Crystal record: Hf3Nb2Se9Te (P3m1)

Hf3Nb2Se9Te was derived from Hf3V2Se9Te (P3m1; itself made from HfSe2 by substitution) by replacing V by Nb.

The DFT code relaxed the cell in r2SCAN+rVV10, with the DFT code's soft PAW datasets, plane waves to 500 eV, Gaussian smearing of 0.1 eV. That geometry also served for the hybrid HSE06. A copy was also relaxed with rVV10.

Computing times, on virtual CPUs of a shared Intel Xeon server
Method | k-points | One run
r2SCAN+rVV10 | 11×11×1 | 3.4 min on 2 CPUs
rVV10 | 11×11×1 | 5.5 min on 1 CPU
r2SCAN | 11×11×1 | 4.3 min on 1 CPU
HSE06 | 10×10×1 | 3.4 min on 12 CPUs
One run is the wall time to compute the 15-atom cell from scratch, at fixed geometry with those k-points, plus any analysis of its bands, orbitals and charges, which differs between methods.

HSE06 tends to make a metal's bands too wide and its moments too large, so a GGA is often nearer to measurement. The density of states is a broadened average over interpolated bands, and can be 20% or more from the value at the Fermi level itself.

The crystal is trigonal (P3m1). Its primitive cell in extended XYZ format, in Å:
15
Lattice="3.6726 0 0 -1.8363 3.1806 0 0 0 31.4321" pbc="T T T"
Nb 0 0 12.518
Nb 0 0 18.568
Se 1.836 1.06 4.75
Se 0 2.12 1.671
Se 1.836 1.06 10.952
Se 0 2.12 7.935
Se 1.836 1.06 17.036
Se 0 2.12 14.087
Se 1.836 1.06 23.652
Se 1.836 1.06 29.918
Se 0 2.12 26.84
Te 0 2.12 20.424
Hf 0 0 0.08
Hf 0 0 6.342
Hf 0 0 25.251

Method | Formation energy (eV/atom) | Volume per atom (Å³) | Density of states within 0.4 eV of E_F (states/eV per atom)
r2SCAN+rVV10 | −1.246 | 24.48 | 0.32
HSE06 | n/a | n/a | 0.27
rVV10 | −1.016 | 25.06 | 0.36

It has no band gap in r2SCAN+rVV10, and the states at the Fermi level are mainly Nb d. It has none in HSE06 either.